Relaxed structures: Ge4SSe3

Hydrostatic pressure was applied to Ge4SSe3. The atoms and the lattice relaxed at each pressure.

Ge4SSe3 (Pm), at 1 GPa, relaxed in rev-vdW-DF2 (VASP):
{"group": "Pm", "cell": {"a": 4.297, "b": 3.831, "c": 10.751, "beta": 90.32}, "sites": [["Ge", "1a", 0.6323, 0, 0.6182], ["Ge", "1a", 0.8895, 0, 0.1209], ["Ge", "1b", 0.0966, 0.5, 0.8704], ["Ge", "1b", 0.3966, 0.5, 0.3835], ["S", "1b", 0.9999, 0.5, 0.6474], ["Se", "1a", 0.502, 0, 0.8538], ["Se", "1a", 0.9946, 0, 0.3593], ["Se", "1b", 0.4884, 0.5, 0.1466]]}

Ge4SSe3 (Pm), at 2 GPa, relaxed in rev-vdW-DF2 (VASP):
{"group": "Pm", "cell": {"a": 4.237, "b": 3.821, "c": 10.652, "beta": 90.28}, "sites": [["Ge", "1a", 0.629, 0, 0.6169], ["Ge", "1a", 0.8935, 0, 0.119], ["Ge", "1b", 0.0921, 0.5, 0.8718], ["Ge", "1b", 0.4002, 0.5, 0.3851], ["S", "1b", 0.0014, 0.5, 0.6467], ["Se", "1a", 0.5028, 0, 0.8548], ["Se", "1a", 0.9935, 0, 0.3597], ["Se", "1b", 0.4875, 0.5, 0.146]]}

Ge4SSe3 (Pm), at 3 GPa, relaxed in rev-vdW-DF2 (VASP):
{"group": "Pm", "cell": {"a": 4.188, "b": 3.81, "c": 10.57, "beta": 90.25}, "sites": [["Ge", "1a", 0.626, 0, 0.616], ["Ge", "1a", 0.8969, 0, 0.1175], ["Ge", "1b", 0.0882, 0.5, 0.8729], ["Ge", "1b", 0.4035, 0.5, 0.3863], ["S", "1b", 0.0025, 0.5, 0.6462], ["Se", "1a", 0.5033, 0, 0.8556], ["Se", "1a", 0.9929, 0, 0.36], ["Se", "1b", 0.4867, 0.5, 0.1455]]}

Ge4SSe3 (Pm), at 4 GPa, relaxed in rev-vdW-DF2 (VASP):
{"group": "Pm", "cell": {"a": 4.147, "b": 3.799, "c": 10.502, "beta": 90.22}, "sites": [["Ge", "1a", 0.6235, 0, 0.6152], ["Ge", "1a", 0.8997, 0, 0.1163], ["Ge", "1b", 0.0849, 0.5, 0.8738], ["Ge", "1b", 0.4066, 0.5, 0.3873], ["S", "1b", 0.0035, 0.5, 0.6457], ["Se", "1a", 0.5037, 0, 0.8562], ["Se", "1a", 0.9923, 0, 0.3603], ["Se", "1b", 0.4859, 0.5, 0.1452]]}
